Relaxed structures: Sc6Mn3AlGa2C3

A uniaxial stress strained Sc6Mn3AlGa2C3 along [100]. Positive strain is tensile. Indices refer to the conventional cell of the ordered crystal (C2/m). On the tetragonal axes of the simpler crystal in which Al and Ga aren't told apart, [100] is of the type <112>. The atoms and the rest of the lattice relaxed, so that the only stress is the imposed one.

Sc6Mn3AlGa2C3 (C2/m), -0.8% uniaxial strain along [100], relaxed in r2SCAN (VASP):
{"group": "C2/m", "cell": {"a": 9.695, "b": 6.433, "c": 7.401, "beta": 100.81}, "sites": [["Al", "2c", 0, 0, 0.5], ["C", "2a", 0, 0, 0], ["C", "4i", 0.1674, 0.5, 0.6664], ["Ga", "4i", 0.1622, 0.5, 0.1756], ["Mn", "2d", 0, 0.5, 0.5], ["Mn", "4i", 0.1633, 0, 0.1728], ["Sc", "4f", 0.25, 0.25, 0.5], ["Sc", "8j", 0.0886, 0.2505, 0.8386]]}

Sc6Mn3AlGa2C3 (C2/m), -0.8% uniaxial strain along [100], relaxed in PBEsol (VASP):
{"group": "C2/m", "cell": {"a": 9.633, "b": 6.358, "c": 7.328, "beta": 100.24}, "sites": [["Al", "2c", 0, 0, 0.5], ["C", "2a", 0, 0, 0], ["C", "4i", 0.1675, 0.5, 0.6662], ["Ga", "4i", 0.1596, 0.5, 0.1783], ["Mn", "2d", 0, 0.5, 0.5], ["Mn", "4i", 0.1626, 0, 0.1738], ["Sc", "4f", 0.25, 0.25, 0.5], ["Sc", "8j", 0.0907, 0.25, 0.8402]]}

Sc6Mn3AlGa2C3 (C2/m), -1.6% uniaxial strain along [100], relaxed in r2SCAN (VASP):
{"group": "C2/m", "cell": {"a": 9.616, "b": 6.455, "c": 7.403, "beta": 100.5}, "sites": [["Al", "2c", 0, 0, 0.5], ["C", "2a", 0, 0, 0], ["C", "4i", 0.1674, 0.5, 0.6663], ["Ga", "4i", 0.1624, 0.5, 0.1757], ["Mn", "2d", 0, 0.5, 0.5], ["Mn", "4i", 0.1632, 0, 0.1728], ["Sc", "4f", 0.25, 0.25, 0.5], ["Sc", "8j", 0.0885, 0.2505, 0.8386]]}

Sc6Mn3AlGa2C3 (C2/m), -1.6% uniaxial strain along [100], relaxed in PBEsol (VASP):
{"group": "C2/m", "cell": {"a": 9.555, "b": 6.381, "c": 7.329, "beta": 99.93}, "sites": [["Al", "2c", 0, 0, 0.5], ["C", "2a", 0, 0, 0], ["C", "4i", 0.1675, 0.5, 0.6662], ["Ga", "4i", 0.1597, 0.5, 0.1785], ["Mn", "2d", 0, 0.5, 0.5], ["Mn", "4i", 0.1625, 0, 0.1739], ["Sc", "4f", 0.25, 0.25, 0.5], ["Sc", "8j", 0.0907, 0.2501, 0.8402]]}

Sc6Mn3AlGa2C3 (C2/m), -2.4% uniaxial strain along [100], relaxed in r2SCAN (VASP):
{"group": "C2/m", "cell": {"a": 9.538, "b": 6.479, "c": 7.404, "beta": 100.18}, "sites": [["Al", "2c", 0, 0, 0.5], ["C", "2a", 0, 0, 0], ["C", "4i", 0.1674, 0.5, 0.6663], ["Ga", "4i", 0.1626, 0.5, 0.1757], ["Mn", "2d", 0, 0.5, 0.5], ["Mn", "4i", 0.1632, 0, 0.1729], ["Sc", "4f", 0.25, 0.25, 0.5], ["Sc", "8j", 0.0884, 0.2506, 0.8385]]}

Sc6Mn3AlGa2C3 (C2/m), -2.4% uniaxial strain along [100], relaxed in PBEsol (VASP):
{"group": "C2/m", "cell": {"a": 9.478, "b": 6.405, "c": 7.331, "beta": 99.62}, "sites": [["Al", "2c", 0, 0, 0.5], ["C", "2a", 0, 0, 0], ["C", "4i", 0.1675, 0.5, 0.6662], ["Ga", "4i", 0.1598, 0.5, 0.1788], ["Mn", "2d", 0, 0.5, 0.5], ["Mn", "4i", 0.1624, 0, 0.1739], ["Sc", "4f", 0.25, 0.25, 0.5], ["Sc", "8j", 0.0907, 0.2502, 0.8402]]}

Sc6Mn3AlGa2C3 (C2/m), -2.4% uniaxial strain along [100], other dimensions held, relaxed in r2SCAN (VASP):
{"group": "C2/m", "cell": {"a": 9.539, "b": 6.411, "c": 7.394, "beta": 100.88}, "sites": [["Al", "2c", 0, 0, 0.5], ["C", "2a", 0, 0, 0], ["C", "4i", 0.1674, 0.5, 0.6663], ["Ga", "4i", 0.1623, 0.5, 0.1759], ["Mn", "2d", 0, 0.5, 0.5], ["Mn", "4i", 0.163, 0, 0.1731], ["Sc", "4f", 0.25, 0.25, 0.5], ["Sc", "8j", 0.0886, 0.2505, 0.8387]]}

Sc6Mn3AlGa2C3 (C2/m), -2.4% uniaxial strain along [100], other dimensions held, relaxed in PBEsol (VASP):
{"group": "C2/m", "cell": {"a": 9.478, "b": 6.335, "c": 7.321, "beta": 100.31}, "sites": [["Al", "2c", 0, 0, 0.5], ["C", "2a", 0, 0, 0], ["C", "4i", 0.1675, 0.5, 0.6662], ["Ga", "4i", 0.1597, 0.5, 0.1787], ["Mn", "2d", 0, 0.5, 0.5], ["Mn", "4i", 0.1622, 0, 0.1744], ["Sc", "4f", 0.25, 0.25, 0.5], ["Sc", "8j", 0.0909, 0.2501, 0.8403]]}
